Relaxed structures: AlN

Shear strain was applied to AlN between [1-100] and [11-20]. The strain is the decrease of the right angle between them, in hundredths of a radian. Only the atoms relaxed in the strained cells.

AlN (P63mc), relaxed in PBEsol+D3 (GPAW):
{"group": "P6_3mc", "cell": {"a": 3.108, "c": 4.981}, "sites": [["Al", "2b", "1/3", "2/3", 0.0017], ["N", "2b", "1/3", "2/3", 0.3833]]}

AlN (P63mc), +1.5% shear strain between [1-100] and [11-20], relaxed in r2SCAN (VASP):
{"group": "P2_1", "cell": {"a": 3.085, "b": 4.975, "c": 3.105, "beta": 119.35}, "sites": [["Al", "2a", 0.3333, 0.9983, 0.6674], ["N", "2a", 0.3333, 0.6167, 0.6691]]}

AlN (P63mc), +1.5% shear strain between [1-100] and [11-20], relaxed in PBEsol+D3 (GPAW):
{"group": "P2_1", "cell": {"a": 3.088, "b": 4.981, "c": 3.108, "beta": 119.35}, "sites": [["Al", "2a", 0.3333, 0.9983, 0.6674], ["N", "2a", 0.3333, 0.6167, 0.6692]]}

AlN (P63mc), +3% shear strain between [1-100] and [11-20], relaxed in r2SCAN (VASP):
{"group": "P2_1", "cell": {"a": 3.065, "b": 4.975, "c": 3.105, "beta": 118.71}, "sites": [["Al", "2a", 0.3333, 0.9983, 0.6681], ["N", "2a", 0.3331, 0.6167, 0.6715]]}

AlN (P63mc), +3% shear strain between [1-100] and [11-20], relaxed in PBEsol+D3 (GPAW):
{"group": "P2_1", "cell": {"a": 3.068, "b": 4.981, "c": 3.109, "beta": 118.71}, "sites": [["Al", "2a", 0.3333, 0.9983, 0.6682], ["N", "2a", 0.3331, 0.6167, 0.6717]]}

AlN (P63mc), +4.5% shear strain between [1-100] and [11-20], relaxed in r2SCAN (VASP):
{"group": "P2_1", "cell": {"a": 3.045, "b": 4.975, "c": 3.106, "beta": 118.05}, "sites": [["Al", "2a", 0.3333, 0.9983, 0.6689], ["N", "2a", 0.3328, 0.6167, 0.6737]]}

AlN (P63mc), +4.5% shear strain between [1-100] and [11-20], relaxed in PBEsol+D3 (GPAW):
{"group": "P2_1", "cell": {"a": 3.048, "b": 4.981, "c": 3.109, "beta": 118.05}, "sites": [["Al", "2a", 0.3333, 0.9983, 0.669], ["N", "2a", 0.3327, 0.6167, 0.6742]]}
